Relaxed structures: MgZn3S4

The amount of As in MgZn3S4 was varied, by putting it in place of one S atom (site 2 of 4) in cells of 32 and 8 atoms. In each cell the atoms and the lattice relaxed.

MgZn3S4 (P3m1), relaxed in optB88-vdW (SIESTA):
{"group": "P3m1", "cell": {"a": 3.907, "c": 12.833}, "sites": [["Mg", "1a", 0, 0, 0.2501], ["S", "1a", 0, 0, 0.0569], ["S", "1a", 0, 0, 0.5648], ["S", "1c", "2/3", "1/3", 0.3191], ["S", "1c", "2/3", "1/3", 0.81], ["Zn", "1a", 0, 0, 0.7499], ["Zn", "1c", "2/3", "1/3", 0.5043], ["Zn", "1c", "2/3", "1/3", 0.9948]]}

As substituting for S (site 2 of 4) in MgZn3S4 (P3m1), 6.25% As, spin-polarized, relaxed in r2SCAN (VASP):
{"group": "P3m1", "cell": {"a": 7.704, "c": 12.754}, "sites": [["As", "1c", "2/3", "1/3", 0.5683], ["Mg", "1c", "2/3", "1/3", 0.251], ["Mg", "3d", 0.1653, 0.3307, 0.2478], ["S", "1a", 0, 0, 0.3216], ["S", "1a", 0, 0, 0.8087], ["S", "1c", "2/3", "1/3", 0.0578], ["S", "3d", 0.0024, 0.5012, 0.8138], ["S", "3d", 0.0033, 0.5017, 0.3169], ["S", "3d", 0.1657, 0.3313, 0.0562], ["S", "3d", 0.1671, 0.3341, 0.5654], ["Zn", "1a", 0, 0, 0.5049], ["Zn", "1a", 0, 0, 0.9925], ["Zn", "1c", "2/3", "1/3", 0.7545], ["Zn", "3d", 0.0006, 0.5003, 0.9966], ["Zn", "3d", 0.006, 0.503, 0.4992], ["Zn", "3d", 0.1678, 0.3356, 0.751]]}

As substituting for S (site 2 of 4) in MgZn3S4 (P3m1), 6.25% As, spin-polarized, relaxed in PBEsol (VASP):
{"group": "P3m1", "cell": {"a": 7.666, "c": 12.715}, "sites": [["As", "1c", "2/3", "1/3", 0.5689], ["Mg", "1c", "2/3", "1/3", 0.2506], ["Mg", "3d", 0.1651, 0.3302, 0.2473], ["S", "1a", 0, 0, 0.3233], ["S", "1a", 0, 0, 0.8081], ["S", "1c", "2/3", "1/3", 0.0567], ["S", "3d", 0.0024, 0.5012, 0.8135], ["S", "3d", 0.0037, 0.5018, 0.3182], ["S", "3d", 0.1655, 0.331, 0.055], ["S", "3d", 0.1671, 0.3342, 0.566], ["Zn", "1a", 0, 0, 0.5062], ["Zn", "1a", 0, 0, 0.9913], ["Zn", "1c", "2/3", "1/3", 0.755], ["Zn", "3d", 0.0009, 0.5004, 0.996], ["Zn", "3d", 0.006, 0.503, 0.4999], ["Zn", "3d", 0.1679, 0.3357, 0.7508]]}

As substituting for S (site 2 of 4) in MgZn3S4 (P3m1), 6.25% As, spin-polarized, relaxed in optB88-vdW (SIESTA):
{"group": "P3m1", "cell": {"a": 7.815, "c": 12.962}, "sites": [["As", "1c", "2/3", "1/3", 0.5689], ["Mg", "1c", "2/3", "1/3", 0.2504], ["Mg", "3d", 0.1652, 0.3303, 0.2477], ["S", "1a", 0, 0, 0.321], ["S", "1a", 0, 0, 0.8088], ["S", "1c", "2/3", "1/3", 0.0584], ["S", "3d", 0.0026, 0.5013, 0.8141], ["S", "3d", 0.0032, 0.5016, 0.3158], ["S", "3d", 0.1656, 0.3311, 0.057], ["S", "3d", 0.1671, 0.3342, 0.5656], ["Zn", "1a", 0, 0, 0.5051], ["Zn", "1a", 0, 0, 0.9923], ["Zn", "1c", "2/3", "1/3", 0.7553], ["Zn", "3d", 0.0007, 0.5003, 0.9967], ["Zn", "3d", 0.0053, 0.5027, 0.4986], ["Zn", "3d", 0.1677, 0.3353, 0.7511]]}

As substituting for S (site 2 of 4) in MgZn3S4 (P3m1), 25% As, relaxed in r2SCAN (VASP):
8
Lattice="0 3.316 -1.9145 0 -3.316 -1.9145 -13.1488 0 0" pbc="T T T"
Zn -13.106 1.105 -1.914
S -10.784 1.105 -1.914
Zn -6.421 1.105 -1.914
S -4.113 1.105 -1.914
Zn -9.976 0 0
As -7.528 0 0
Mg -3.195 0 0
S -0.758 0 0

As substituting for S (site 2 of 4) in MgZn3S4 (P3m1), 25% As, relaxed in PBEsol (VASP):
8
Lattice="0 3.2954 -1.9026 0 -3.2954 -1.9026 -13.1374 0 0" pbc="T T T"
Zn -13.085 1.098 -1.903
S -10.774 1.098 -1.903
Zn -6.417 1.098 -1.903
S -4.126 1.098 -1.903
Zn -9.97 0 0
As -7.534 0 0
Mg -3.184 0 0
S -0.745 0 0

As substituting for S (site 2 of 4) in MgZn3S4 (P3m1), 25% As, relaxed in optB88-vdW (SIESTA):
8
Lattice="0 3.3676 -1.9443 0 -3.3676 -1.9443 -13.3956 0 0" pbc="T T T"
Zn -13.359 1.123 -1.944
S -10.998 1.123 -1.944
Zn -6.521 1.123 -1.944
S -4.166 1.123 -1.944
Zn -10.178 0 0
As -7.675 0 0
Mg -3.25 0 0
S -0.784 0 0
